Relaxed structures: PdPt2Sb2

In PdPt2Sb2, one Sb atom in 14 was replaced by Si, Ga or In. All runs used one cell of 35 atoms, in which the atoms and the lattice relaxed.

PdPt2Sb2 (R-3m), relaxed in HISS:
{"group": "R-3m", "cell": {"a": 4.008, "c": 21.102}, "sites": [["Pd", "3a", 0, 0, 0], ["Pt", "6c", 0, 0, 0.1314], ["Sb", "6c", 0, 0, 0.4093]]}

PdPt2Sb2 (R-3m), relaxed in HSE06:
{"group": "R-3m", "cell": {"a": 4.021, "c": 21.131}, "sites": [["Pd", "3a", 0, 0, 0], ["Pt", "6c", 0, 0, 0.1314], ["Sb", "6c", 0, 0, 0.4087]]}

Si substituting for Sb in PdPt2Sb2 (R-3m), 1 in 14, relaxed in r2SCAN:
{"group": "R3", "cell": {"a": 10.578, "c": 21.353}, "sites": [["Pd", "3a", 0, 0, 0.7153], ["Pd", "9b", 0.0503, 0.8103, 0.3807], ["Pd", "9b", 0.1835, 0.4814, 0.7165], ["Pt", "3a", 0, 0, 0.5841], ["Pt", "3a", 0, 0, 0.8458], ["Pt", "9b", 0.051, 0.8144, 0.5112], ["Pt", "9b", 0.0526, 0.8108, 0.2496], ["Pt", "9b", 0.1366, 0.4255, 0.5831], ["Pt", "9b", 0.1535, 0.4406, 0.8432], ["Sb", "3a", 0, 0, 0.3057], ["Sb", "9b", 0.0446, 0.8065, 0.9698], ["Sb", "9b", 0.0498, 0.8083, 0.7883], ["Sb", "9b", 0.141, 0.4303, 0.3098], ["Sb", "9b", 0.1416, 0.422, 0.1201], ["Si", "3a", 0, 0, 0.1322]]}

Si substituting for Sb in PdPt2Sb2 (R-3m), 1 in 14, relaxed in PBEsol:
{"group": "R3", "cell": {"a": 10.542, "c": 21.038}, "sites": [["Pd", "3a", 0, 0, 0.2844], ["Pd", "9b", 0.0356, 0.1863, 0.9506], ["Pd", "9b", 0.1443, 0.7166, 0.286], ["Pt", "3a", 0, 0, 0.1536], ["Pt", "3a", 0, 0, 0.4159], ["Pt", "9b", 0.0437, 0.2408, 0.0844], ["Pt", "9b", 0.0476, 0.2273, 0.8229], ["Pt", "9b", 0.145, 0.7213, 0.4176], ["Pt", "9b", 0.1482, 0.7177, 0.1548], ["Sb", "3a", 0, 0, 0.6942], ["Sb", "9b", 0.0422, 0.2361, 0.3554], ["Sb", "9b", 0.0531, 0.2455, 0.547], ["Sb", "9b", 0.1386, 0.7111, 0.6971], ["Sb", "9b", 0.1412, 0.7159, 0.879], ["Si", "3a", 0, 0, 0.8675]]}

Si substituting for Sb in PdPt2Sb2 (R-3m), 1 in 14, relaxed in HISS:
{"group": "R3", "cell": {"a": 10.507, "c": 21.227}, "sites": [["Pd", "3a", 0, 0, 0.1412], ["Pd", "9b", 0.0355, 0.1891, 0.8083], ["Pd", "9b", 0.1444, 0.7157, 0.1432], ["Pt", "3a", 0, 0, 0.0104], ["Pt", "3a", 0, 0, 0.2722], ["Pt", "9b", 0.0433, 0.2422, 0.941], ["Pt", "9b", 0.0472, 0.2254, 0.6807], ["Pt", "9b", 0.1432, 0.7203, 0.2746], ["Pt", "9b", 0.1494, 0.7183, 0.0123], ["Sb", "3a", 0, 0, 0.5551], ["Sb", "9b", 0.0446, 0.2366, 0.2136], ["Sb", "9b", 0.054, 0.2461, 0.4023], ["Sb", "9b", 0.1392, 0.7099, 0.5555], ["Sb", "9b", 0.1407, 0.7147, 0.7336], ["Si", "3a", 0, 0, 0.7259]]}

Si substituting for Sb in PdPt2Sb2 (R-3m), 1 in 14, relaxed in HSE06:
{"group": "R3", "cell": {"a": 10.543, "c": 21.244}, "sites": [["Pd", "3a", 0, 0, 0.1413], ["Pd", "9b", 0.0355, 0.1881, 0.8082], ["Pd", "9b", 0.1442, 0.7159, 0.1431], ["Pt", "3a", 0, 0, 0.0106], ["Pt", "3a", 0, 0, 0.2724], ["Pt", "9b", 0.0434, 0.2419, 0.9411], ["Pt", "9b", 0.0473, 0.2256, 0.6806], ["Pt", "9b", 0.1439, 0.7207, 0.2745], ["Pt", "9b", 0.1489, 0.7181, 0.0122], ["Sb", "3a", 0, 0, 0.5538], ["Sb", "9b", 0.0438, 0.2364, 0.2132], ["Sb", "9b", 0.0536, 0.2459, 0.4028], ["Sb", "9b", 0.139, 0.7103, 0.5552], ["Sb", "9b", 0.1409, 0.7151, 0.7344], ["Si", "3a", 0, 0, 0.7258]]}

Ga substituting for Sb in PdPt2Sb2 (R-3m), 1 in 14, relaxed in r2SCAN:
{"group": "R3", "cell": {"a": 10.593, "c": 21.355}, "sites": [["Ga", "3a", 0, 0, 0.8753], ["Pd", "3a", 0, 0, 0.2853], ["Pd", "9b", 0.0436, 0.218, 0.9514], ["Pd", "9b", 0.1464, 0.718, 0.2858], ["Pt", "3a", 0, 0, 0.155], ["Pt", "3a", 0, 0, 0.4163], ["Pt", "9b", 0.0466, 0.2314, 0.8223], ["Pt", "9b", 0.0468, 0.2383, 0.0833], ["Pt", "9b", 0.1415, 0.7162, 0.417], ["Pt", "9b", 0.1462, 0.7173, 0.1552], ["Sb", "3a", 0, 0, 0.6964], ["Sb", "9b", 0.0453, 0.2373, 0.3587], ["Sb", "9b", 0.0524, 0.2433, 0.5453], ["Sb", "9b", 0.1418, 0.7164, 0.878], ["Sb", "9b", 0.1421, 0.7132, 0.6936]]}

Ga substituting for Sb in PdPt2Sb2 (R-3m), 1 in 14, relaxed in PBEsol:
{"group": "R3", "cell": {"a": 10.561, "c": 21.047}, "sites": [["Ga", "3a", 0, 0, 0.8762], ["Pd", "3a", 0, 0, 0.2852], ["Pd", "9b", 0.0438, 0.2198, 0.9516], ["Pd", "9b", 0.1467, 0.7176, 0.2858], ["Pt", "3a", 0, 0, 0.1546], ["Pt", "3a", 0, 0, 0.4167], ["Pt", "9b", 0.0462, 0.238, 0.0841], ["Pt", "9b", 0.047, 0.2313, 0.8216], ["Pt", "9b", 0.1417, 0.717, 0.4175], ["Pt", "9b", 0.1463, 0.7173, 0.1546], ["Sb", "3a", 0, 0, 0.696], ["Sb", "9b", 0.0445, 0.2372, 0.3578], ["Sb", "9b", 0.0524, 0.2435, 0.5455], ["Sb", "9b", 0.1417, 0.713, 0.6934], ["Sb", "9b", 0.1417, 0.7163, 0.8785]]}

Ga substituting for Sb in PdPt2Sb2 (R-3m), 1 in 14, relaxed in HISS:
{"group": "R3", "cell": {"a": 10.522, "c": 21.25}, "sites": [["Ga", "3a", 0, 0, 0.877], ["Pd", "3a", 0, 0, 0.285], ["Pd", "9b", 0.0448, 0.2241, 0.9519], ["Pd", "9b", 0.1472, 0.7175, 0.2858], ["Pt", "3a", 0, 0, 0.1545], ["Pt", "3a", 0, 0, 0.4162], ["Pt", "9b", 0.0458, 0.2385, 0.0836], ["Pt", "9b", 0.0464, 0.2304, 0.8219], ["Pt", "9b", 0.1395, 0.716, 0.4172], ["Pt", "9b", 0.1474, 0.718, 0.155], ["Sb", "3a", 0, 0, 0.6999], ["Sb", "9b", 0.0462, 0.2373, 0.3594], ["Sb", "9b", 0.0532, 0.2441, 0.5439], ["Sb", "9b", 0.1415, 0.7161, 0.8762], ["Sb", "9b", 0.1422, 0.7119, 0.6942]]}

Ga substituting for Sb in PdPt2Sb2 (R-3m), 1 in 14, relaxed in HSE06:
{"group": "R3", "cell": {"a": 10.558, "c": 21.27}, "sites": [["Ga", "3a", 0, 0, 0.8379], ["Pd", "3a", 0, 0, 0.4291], ["Pd", "9b", 0.0508, 0.8137, 0.0952], ["Pd", "9b", 0.1553, 0.4441, 0.4291], ["Pt", "3a", 0, 0, 0.298], ["Pt", "3a", 0, 0, 0.5596], ["Pt", "9b", 0.0497, 0.8071, 0.9638], ["Pt", "9b", 0.051, 0.8135, 0.226], ["Pt", "9b", 0.1412, 0.4283, 0.2973], ["Pt", "9b", 0.149, 0.4355, 0.559], ["Sb", "3a", 0, 0, 0.0158], ["Sb", "9b", 0.0459, 0.8087, 0.687], ["Sb", "9b", 0.0493, 0.8082, 0.5039], ["Sb", "9b", 0.1417, 0.4294, 0.022], ["Sb", "9b", 0.1423, 0.4228, 0.8366]]}

In substituting for Sb in PdPt2Sb2 (R-3m), 1 in 14, relaxed in r2SCAN:
{"group": "R3", "cell": {"a": 10.642, "c": 21.344}, "sites": [["In", "3a", 0, 0, 0.7371], ["Pd", "3a", 0, 0, 0.1432], ["Pd", "9b", 0.0487, 0.2411, 0.809], ["Pd", "9b", 0.147, 0.7185, 0.143], ["Pt", "3a", 0, 0, 0.0122], ["Pt", "3a", 0, 0, 0.2745], ["Pt", "9b", 0.0474, 0.2416, 0.6775], ["Pt", "9b", 0.0505, 0.2364, 0.9395], ["Pt", "9b", 0.1403, 0.7123, 0.2745], ["Pt", "9b", 0.1438, 0.7159, 0.0123], ["Sb", "3a", 0, 0, 0.5534], ["Sb", "9b", 0.0481, 0.2383, 0.2189], ["Sb", "9b", 0.0501, 0.2396, 0.402], ["Sb", "9b", 0.1428, 0.7154, 0.7349], ["Sb", "9b", 0.1443, 0.7161, 0.5482]]}

In substituting for Sb in PdPt2Sb2 (R-3m), 1 in 14, relaxed in PBEsol:
{"group": "R3", "cell": {"a": 10.612, "c": 21.025}, "sites": [["In", "3a", 0, 0, 0.8342], ["Pd", "3a", 0, 0, 0.4281], ["Pd", "9b", 0.0517, 0.8137, 0.095], ["Pd", "9b", 0.1407, 0.4251, 0.4291], ["Pt", "3a", 0, 0, 0.2963], ["Pt", "3a", 0, 0, 0.5596], ["Pt", "9b", 0.0459, 0.8072, 0.963], ["Pt", "9b", 0.0492, 0.8106, 0.2264], ["Pt", "9b", 0.1393, 0.4251, 0.5613], ["Pt", "9b", 0.1477, 0.4306, 0.2979], ["Sb", "3a", 0, 0, 0.0188], ["Sb", "9b", 0.0486, 0.8093, 0.5027], ["Sb", "9b", 0.0496, 0.8109, 0.6903], ["Sb", "9b", 0.1428, 0.4284, 0.0196], ["Sb", "9b", 0.1438, 0.427, 0.8357]]}

In substituting for Sb in PdPt2Sb2 (R-3m), 1 in 14, relaxed in HISS:
{"group": "R3", "cell": {"a": 10.57, "c": 21.242}, "sites": [["In", "3a", 0, 0, 0.8333], ["Pd", "3a", 0, 0, 0.4283], ["Pd", "9b", 0.0524, 0.8149, 0.0949], ["Pd", "9b", 0.1382, 0.4222, 0.4291], ["Pt", "3a", 0, 0, 0.2966], ["Pt", "3a", 0, 0, 0.5595], ["Pt", "9b", 0.0448, 0.8046, 0.9634], ["Pt", "9b", 0.0502, 0.8115, 0.226], ["Pt", "9b", 0.1389, 0.4263, 0.5611], ["Pt", "9b", 0.1473, 0.4307, 0.2985], ["Sb", "3a", 0, 0, 0.0149], ["Sb", "9b", 0.0488, 0.8113, 0.6895], ["Sb", "9b", 0.0495, 0.8096, 0.5052], ["Sb", "9b", 0.1435, 0.4283, 0.0177], ["Sb", "9b", 0.1447, 0.4269, 0.837]]}

In substituting for Sb in PdPt2Sb2 (R-3m), 1 in 14, relaxed in HSE06:
{"group": "R3", "cell": {"a": 10.607, "c": 21.261}, "sites": [["In", "3a", 0, 0, 0.7376], ["Pd", "3a", 0, 0, 0.1433], ["Pd", "9b", 0.0492, 0.2438, 0.809], ["Pd", "9b", 0.148, 0.719, 0.1431], ["Pt", "3a", 0, 0, 0.0121], ["Pt", "3a", 0, 0, 0.2749], ["Pt", "9b", 0.0466, 0.2412, 0.677], ["Pt", "9b", 0.0502, 0.2358, 0.9397], ["Pt", "9b", 0.139, 0.7118, 0.2747], ["Pt", "9b", 0.1444, 0.7165, 0.0121], ["Sb", "3a", 0, 0, 0.555], ["Sb", "9b", 0.0482, 0.2383, 0.2199], ["Sb", "9b", 0.0508, 0.2397, 0.4014], ["Sb", "9b", 0.1428, 0.7158, 0.7338], ["Sb", "9b", 0.1445, 0.7159, 0.5483]]}
